Relaxed structures: CoCO3

One point defect at a time was put into CoCO3: Co vacancy; C interstitial. The perfect cell has 40 atoms. Its lattice was held, and the atoms relaxed.

A neutral Co vacancy in CoCO3 (R-3c), 40-atom cell, spin-polarized, relaxed in PBE (VASP):
{"group": "R-3", "cell": {"a": 9.376, "c": 15.026}, "sites": [["C", "6c", 0, 0, 0.2477], ["C", "18f", 0.0013, 0.495, 0.7465], ["Co", "3a", 0, 0, 0], ["Co", "9d", 0, 0.5, 0.5], ["Co", "9e", 0, 0.5, 0], ["O", "18f", 0.0002, 0.8615, 0.2474], ["O", "18f", 0.0013, 0.3674, 0.2472], ["O", "18f", 0.0222, 0.1885, 0.0844], ["O", "18f", 0.0259, 0.8237, 0.5978]]}

A neutral C interstitial in CoCO3 (R-3c), 40-atom cell, spin-polarized, relaxed in PBE (VASP):
41
Lattice="0 -5.4132 -5.0087 -4.6879 2.7066 -5.0087 4.6879 2.7066 -5.0087" pbc="T T T"
Co 2.551 -1.429 -12.208
O -0.643 -1.126 -11.292
O -0.669 1.122 -11.309
C -0.002 0.006 -11.224
O 1.283 0.018 -11.073
Co -0.02 -2.707 -10.003
Co 2.334 1.375 -9.977
C 0.329 3.938 -9.193
C -0.263 2.58 -8.991
O 2.973 -2.493 -8.797
O -1.618 -2.436 -8.789
O -3.622 -1.383 -8.797
C -2.327 -1.358 -8.787
C 2.323 -1.368 -8.761
O -1.713 -0.198 -8.769
O 2.969 -0.239 -8.76
O 0.507 1.58 -8.834
O -1.525 2.574 -8.784
O 1.027 -1.376 -8.726
O 1.166 4.097 -8.3
Co 4.682 -0.052 -7.569
Co 2.318 -4.062 -7.507
Co -0.056 -0.01 -7.535
O 1.338 -2.678 -6.289
O 1.624 0.187 -6.29
C 2.285 1.3 -6.266
O 3.578 1.31 -6.348
C -2.367 1.359 -6.269
O -1.071 1.368 -6.284
O -3.029 2.479 -6.279
C 0.044 -2.667 -6.226
O -0.635 -1.575 -6.247
O -3.014 0.229 -6.23
O 1.658 2.431 -6.165
O -0.572 -3.804 -6.145
Co 2.273 -1.409 -5.06
Co 4.606 2.653 -5.148
O 0.62 -1.168 -3.773
C -0.013 -0.036 -3.75
O -1.31 -0.023 -3.738
O 0.63 1.092 -3.725
